Trigonal RhFeNi2O6 from first principles

This crystal was modelled from RhFeNi2O6 (R3) by rearranging the Fe and Ni atoms into a pattern of space group R3.

How was it computed?
VASP relaxed the cell in r2SCAN, with PBE PAW potentials (O, Fe, Ni, Rh_pv), a 520 eV cutoff, Gaussian smearing of 0.1 eV. A copy was also relaxed with the machine-learned potential SevenNet-0.

Computing times, on virtual CPUs of a shared Intel Xeon server
Method | k-points | One run
r2SCAN (VASP) | 7×7×7 | 31 min on 16 CPUs
HSE06 (VASP) | 4×4×4 | 5.4 h on 16 CPUs
SevenNet-0 | n/a | under 1 s on 1 CPU
One run is the wall time to compute the 20-atom cell from scratch, at fixed geometry with those k-points, plus any analysis of its bands, orbitals and charges, which differs between methods.

r2SCAN tends to overstate a metal's moments. r2SCAN often misses the gap of magnetic compounds like this one. The spins were started parallel, and another order may lie lower.

Where are the atoms?
{"space_group": "R3 (No. 146, hexagonal axes)", "abc_angstrom": [4.983, 4.983, 27.173], "angles": [90, 90, 120], "sites": [["O", "9b", 0.0115, 0.3143, 0.1989], ["O", "9b", 0.3576, 0.0285, 0.0342], ["O", "9b", 0.3553, 0.3292, 0.2826], ["O", "9b", 0.0306, 0.6645, 0.1177], ["Ni", "3a", 0, 0, 0.4007], ["Ni", "3a", 0, 0, 0.898], ["Fe", "3a", 0, 0, 0.0018], ["Ni", "3a", 0, 0, 0.4973], ["Fe", "3a", 0, 0, 0.2513], ["Ni", "3a", 0, 0, 0.7524], ["Rh", "3a", 0, 0, 0.1516], ["Rh", "3a", 0, 0, 0.6526]]}

What does the calculation predict?
Property | Method and value
Formation energy (eV/atom) | r2SCAN gives −1.194
Spin moment per atom (μB) | r2SCAN gives 0.70
Volume per atom (Å³) | r2SCAN gives 9.74, SevenNet-0 gives 10.52
Bulk modulus (GPa) | SevenNet-0 gives 121

It has no band gap in r2SCAN, and the states at the Fermi level are mainly O p, Rh d and Ni d. VdW-DF2 in the program VASP disagrees on the spin moment per atom, giving 0.31 μB. PBEsol in the program Quantum ESPRESSO has no result, as it failed a test of convergence. PBEsol+DMFT in the program w2dynamics has no result, as it moved more charge than its fixed density allows.

What is known of its stability?
At 0 K, SevenNet-0 finds no imaginary vibration in a supercell of 80 atoms. In r2SCAN another ordering, of space group R3, lies 4 meV/atom lower.